Magnetic moments of Ho2Cr3C6 (Cmmm)

The starting structure is that of Tm2Ni3B6 (Cmmm), with Tm replaced by Ho, Ni replaced by Cr, and B replaced by C.

Method
VASP relaxed the atoms and the lattice in PBE, with PBE PAW potentials (C, Cr_pv, Ho_3), a 520 eV cutoff, Gaussian smearing of 0.1 eV and 8×5×2 k-points along the computed cell's own vectors. The spins are collinear and spin–orbit coupling is left out, so no moment has an orbital part. An atom's moment is the part within a sphere round it, so the atoms' moments needn't add up to the cell's. In a test, such moments on V to Ni lay typically 0.2 to 0.4 μB from measured ordered moments. In a test, a search of spin orders like the one below ended with antiparallel spins for three in four known antiferromagnets, and with parallel ones for seven in eight ferromagnets.

Computing times, on virtual CPUs of a shared Intel Xeon server
Method | k-points | Work | Runs | Total CPU time
PBE (VASP) | 8×5×2 | 1 cell of 22 atoms, relaxed | 15 | 23 h
A total includes any relaxation, mostly from another method's geometry, and further runs for band edges, spin states, other properties or references, whose cells and meshes can differ.

A machine-learned potential finds that the relaxed structure, once disturbed, distorts and gains about 8 meV per atom or more. The 4f electrons of Ho are frozen in the core, as in Ho³⁺, so no computed moment includes theirs. By Hund's rules the free ion has 10 μB, from spin and orbit together, and a crystal's field can lower that. The PBE formation energy is against the pure elements, each relaxed by the same method, and has no fitted corrections. In a test on known compounds, such values lay typically 0.05 eV per atom from measured enthalpies, and over 0.18 in one case of ten.

Structure
The crystal is orthorhombic (Cmmm). Its 22-atom cell in fractional coordinates:
a, b, c = 3.518, 5.735, 11.471 Å; α, β, γ = 85.21°, 90°, 90°
C 0.5 0.3722 0.0262
C 0.5 0.6278 0.4738
C 0.5 0.0524 0.1861
C 0.5 0.9476 0.3139
C 0.5 0.323 0.1615
C 0.5 0.677 0.3385
C 0.5 0.3722 0.5262
C 0.5 0.6278 0.9738
C 0.5 0.0524 0.6861
C 0.5 0.9476 0.8139
C 0.5 0.323 0.6615
C 0.5 0.677 0.8385
Cr 0.5 0 0
Cr 0 0.2024 0.1012
Cr 0 0.7976 0.3988
Cr 0.5 0 0.5
Cr 0 0.2024 0.6012
Cr 0 0.7976 0.8988
Ho 0 0.3025 0.3488
Ho 0 0.6975 0.1512
Ho 0 0.3025 0.8488
Ho 0 0.6975 0.6512

Spin moments in μB, without the 4f electrons of Ho, in the same order of atoms:
PBE: 0.00 0.00 0.01 −0.01 0.03 −0.03 0.00 0.00 −0.01 0.01 −0.03 0.03 1.49 −1.14 1.14 −1.49 1.14 −1.14 −0.02 0.02 0.02 −0.02

Results
Property | Method and value
Net spin moment of the 22-atom cell, without the 4f electrons of Ho | PBE gives 0.00 μB
Formation energy | PBE gives 0.231 eV/atom
Volume | PBE gives 10.48 Å³ per atom

In PBE the state given has antiparallel spins that cancel, and no gap or one of under 0.1 eV. Its spins started with sizes of 3 μB on Cr. The cell was doubled to hold this order. The crystal was first relaxed from a start with parallel spins, and two other patterns of signs were then tried at that geometry. The lower lay 3 meV per atom of Cr below the first state, so it was relaxed in its turn and is the one given. The first had antiparallel spins that don't cancel, with a net moment of 1.07 μB for this cell. So small a difference leaves the true order open. The relaxation kept the symmetry of the atoms and their starting spins. Any distortions of under 0.02 Å were then averaged out.

As the formation energy is positive, the crystal is unstable against its elements in this method.